Relaxed structures: LiNbO3

The amount of Co in LiNbO3 was varied, by putting it in place of one Li atom in cells of 40 and 20 atoms. In each cell the atoms and the lattice relaxed.

LiNbO3 (R-3), relaxed in HISS:
{"group": "R-3", "cell": {"a": 5.185, "c": 14.21}, "sites": [["Li", "6c", 0, 0, 0.1424], ["Nb", "6c", 0, 0, 0.3548], ["O", "18f", 0.015, 0.6349, 0.9233]]}

Co substituting for Li in LiNbO3 (R-3), 12.5% Co, spin-polarized, relaxed in r2SCAN:
{"group": "R3", "cell": {"a": 10.424, "c": 14.136}, "sites": [["Co", "3a", 0, 0, 0.847], ["Li", "3a", 0, 0, 0.1415], ["Li", "9b", 0.0065, 0.5041, 0.1432], ["Li", "9b", 0.1665, 0.334, 0.1906], ["Nb", "3a", 0, 0, 0.3557], ["Nb", "3a", 0, 0, 0.6489], ["Nb", "9b", 0.0006, 0.5005, 0.6432], ["Nb", "9b", 0.1668, 0.8326, 0.6893], ["O", "9b", 0.0081, 0.3192, 0.0772], ["O", "9b", 0.0092, 0.8213, 0.0769], ["O", "9b", 0.0138, 0.8514, 0.7487], ["O", "9b", 0.0203, 0.675, 0.5893], ["O", "9b", 0.0235, 0.1745, 0.5903], ["O", "9b", 0.1559, 0.4809, 0.5874], ["O", "9b", 0.1591, 0.0143, 0.255], ["O", "9b", 0.1748, 0.1519, 0.411]]}

Co substituting for Li in LiNbO3 (R-3), 12.5% Co, spin-polarized, relaxed in PBEsol:
{"group": "R3", "cell": {"a": 10.381, "c": 14.056}, "sites": [["Co", "3a", 0, 0, 0.8475], ["Li", "3a", 0, 0, 0.1413], ["Li", "9b", 0.0059, 0.5038, 0.1429], ["Li", "9b", 0.1668, 0.3339, 0.1902], ["Nb", "3a", 0, 0, 0.3545], ["Nb", "3a", 0, 0, 0.6499], ["Nb", "9b", 0.0011, 0.5008, 0.6434], ["Nb", "9b", 0.167, 0.8325, 0.6888], ["O", "9b", 0.0092, 0.3204, 0.077], ["O", "9b", 0.0099, 0.8214, 0.0775], ["O", "9b", 0.0158, 0.8544, 0.7509], ["O", "9b", 0.02, 0.6763, 0.5897], ["O", "9b", 0.0232, 0.1744, 0.5903], ["O", "9b", 0.1592, 0.0145, 0.254], ["O", "9b", 0.1593, 0.4835, 0.587], ["O", "9b", 0.1751, 0.1525, 0.4107]]}

Co substituting for Li in LiNbO3 (R-3), 12.5% Co, spin-polarized, relaxed in r2SCAN+rVV10:
{"group": "R3", "cell": {"a": 10.392, "c": 14.015}, "sites": [["Co", "3a", 0, 0, 0.8476], ["Li", "3a", 0, 0, 0.1416], ["Li", "9b", 0.0066, 0.5039, 0.143], ["Li", "9b", 0.1664, 0.3342, 0.1907], ["Nb", "3a", 0, 0, 0.3559], ["Nb", "3a", 0, 0, 0.6485], ["Nb", "9b", 0.0004, 0.5005, 0.643], ["Nb", "9b", 0.167, 0.8327, 0.6896], ["O", "9b", 0.0085, 0.3202, 0.0779], ["O", "9b", 0.0096, 0.8223, 0.0774], ["O", "9b", 0.0129, 0.8508, 0.7491], ["O", "9b", 0.0198, 0.6753, 0.5888], ["O", "9b", 0.0229, 0.1748, 0.5897], ["O", "9b", 0.1567, 0.4811, 0.5869], ["O", "9b", 0.1586, 0.0133, 0.2545], ["O", "9b", 0.1753, 0.1528, 0.4116]]}

Co substituting for Li in LiNbO3 (R-3), 12.5% Co, spin-polarized, relaxed in HSE06:
{"group": "R3", "cell": {"a": 10.417, "c": 14.205}, "sites": [["Co", "3a", 0, 0, 0.8426], ["Li", "3a", 0, 0, 0.1396], ["Li", "9b", 0.0113, 0.5079, 0.1435], ["Li", "9b", 0.1656, 0.3351, 0.1919], ["Nb", "3a", 0, 0, 0.3548], ["Nb", "3a", 0, 0, 0.6525], ["Nb", "9b", 0.0005, 0.501, 0.6443], ["Nb", "9b", 0.1665, 0.3335, 0.688], ["O", "9b", 0.007, 0.3167, 0.0766], ["O", "9b", 0.0085, 0.8203, 0.0751], ["O", "9b", 0.0128, 0.8476, 0.7478], ["O", "9b", 0.0206, 0.6732, 0.5895], ["O", "9b", 0.0267, 0.176, 0.5917], ["O", "9b", 0.1537, 0.4802, 0.5882], ["O", "9b", 0.1595, 0.0154, 0.2564], ["O", "9b", 0.1745, 0.1499, 0.4105]]}

Co substituting for Li in LiNbO3 (R-3), 12.5% Co, spin-polarized, relaxed in HISS:
{"group": "R3", "cell": {"a": 10.395, "c": 14.126}, "sites": [["Co", "3a", 0, 0, 0.8516], ["Li", "3a", 0, 0, 0.1385], ["Li", "9b", 0.0159, 0.5088, 0.1435], ["Li", "9b", 0.1624, 0.3336, 0.1925], ["Nb", "3a", 0, 0, 0.3536], ["Nb", "3a", 0, 0, 0.6469], ["Nb", "9b", 0.0006, 0.5029, 0.6455], ["Nb", "9b", 0.0026, 0.5001, 0.3544], ["O", "9b", 0.0074, 0.8178, 0.0752], ["O", "9b", 0.0079, 0.3167, 0.0762], ["O", "9b", 0.0145, 0.8523, 0.7476], ["O", "9b", 0.0205, 0.6737, 0.5898], ["O", "9b", 0.029, 0.1835, 0.5893], ["O", "9b", 0.1579, 0.4867, 0.5893], ["O", "9b", 0.1604, 0.0169, 0.2566], ["O", "9b", 0.174, 0.1502, 0.4099]]}

Co substituting for Li in LiNbO3 (R-3), 25% Co, spin-polarized, relaxed in r2SCAN:
20
Lattice="-5.2153 0 0 2.6076 -4.5166 0 0 3.0111 9.3767" pbc="T T T"
Nb -2.608 -1.506 0.304
O 1.62 -2.898 1.147
O -0.908 -1.664 1.147
O -3.32 0.046 1.147
Li 0 0 2.013
Co 0 -3.011 2.54
O -1.882 -3.09 3.578
O 0.872 -1.342 3.578
O -1.598 -0.084 3.578
Nb -2.608 -1.506 4.351
Nb 0 0 5.008
O -1.031 -1.381 5.77
O -3.503 -0.203 5.77
O -0.68 1.584 5.77
Li -2.608 1.506 6.676
Li -2.608 -1.506 7.375
O 0.679 -1.571 8.299
O -1.7 0.198 8.299
O -4.194 1.373 8.299
Nb 0 0 9.119

Co substituting for Li in LiNbO3 (R-3), 25% Co, spin-polarized, relaxed in PBEsol:
20
Lattice="-5.1883 0 0 2.5941 -4.4932 0 0 2.9955 9.3113" pbc="T T T"
Nb -2.594 -1.498 0.305
O 1.595 -2.877 1.169
O -0.9 -1.673 1.169
O -3.289 0.057 1.169
Li 0 0 2.005
Co 0 -2.995 2.526
O -1.837 -3.079 3.537
O 0.846 -1.363 3.537
O -1.604 -0.051 3.537
Nb -2.594 -1.498 4.316
Nb 0 0 4.949
O -1.03 -1.378 5.726
O -3.48 -0.203 5.726
O -0.679 1.581 5.726
Li -2.594 1.498 6.605
Li -2.594 -1.498 7.302
O 0.683 -1.566 8.247
O -1.697 0.192 8.247
O -4.174 1.374 8.247
Nb 0 0 9.069

Co substituting for Li in LiNbO3 (R-3), 25% Co, spin-polarized, relaxed in r2SCAN+rVV10:
20
Lattice="-5.1998 0 0 2.5999 -4.5032 0 0 3.0021 9.2986" pbc="T T T"
Nb -2.6 -1.501 0.302
O 1.618 -2.898 1.142
O -0.899 -1.653 1.142
O -3.319 0.048 1.142
Li 0 0 1.994
Co 0 -3.002 2.525
O -1.871 -3.086 3.543
O 0.863 -1.34 3.543
O -1.592 -0.077 3.543
Nb -2.6 -1.501 4.315
Nb 0 0 4.973
O -1.027 -1.387 5.732
O -3.485 -0.196 5.732
O -0.687 1.583 5.732
Li -2.6 1.501 6.618
Li -2.6 -1.501 7.314
O 0.684 -1.569 8.219
O -1.701 0.192 8.219
O -4.183 1.377 8.219
Nb 0 0 9.037

Co substituting for Li in LiNbO3 (R-3), 25% Co, spin-polarized, relaxed in HSE06:
20
Lattice="-5.2189 0 0 2.6095 -4.5197 0 0 3.0131 9.4267" pbc="T T T"
Nb -2.609 -1.507 0.267
O 1.656 -2.905 1.132
O -0.922 -1.633 1.132
O -3.344 0.018 1.132
Li 0 0 1.979
Co 0 -3.013 2.469
O -1.915 -3.078 3.614
O 0.901 -1.322 3.614
O -1.595 -0.119 3.614
Nb -2.609 -1.507 4.395
Nb 0 0 5.027
O -1.033 -1.362 5.788
O -3.523 -0.214 5.788
O -0.663 1.576 5.788
Li -2.609 1.507 6.74
Li -2.609 -1.507 7.489
O 0.665 -1.572 8.36
O -1.694 0.21 8.36
O -4.191 1.362 8.36
Nb 0 0 9.219

Co substituting for Li in LiNbO3 (R-3), 25% Co, spin-polarized, relaxed in HISS:
20
Lattice="-5.2117 0 0 2.6058 -4.5134 0 0 3.009 9.3578" pbc="T T T"
Nb -2.606 -1.504 0.237
O 1.653 -2.895 1.133
O -0.925 -1.634 1.133
O -3.334 0.016 1.133
Li 0 0 1.908
Co 0 -3.009 2.458
O -1.898 -3.07 3.587
O 0.897 -1.335 3.587
O -1.604 -0.109 3.587
Nb -2.606 -1.504 4.371
Nb 0 0 4.981
O -1.033 -1.356 5.732
O -3.521 -0.216 5.732
O -0.658 1.572 5.732
Li -2.606 1.504 6.712
Li -2.606 -1.504 7.487
O 0.677 -1.586 8.302
O -1.712 0.207 8.302
O -4.176 1.379 8.302
Nb 0 0 9.164
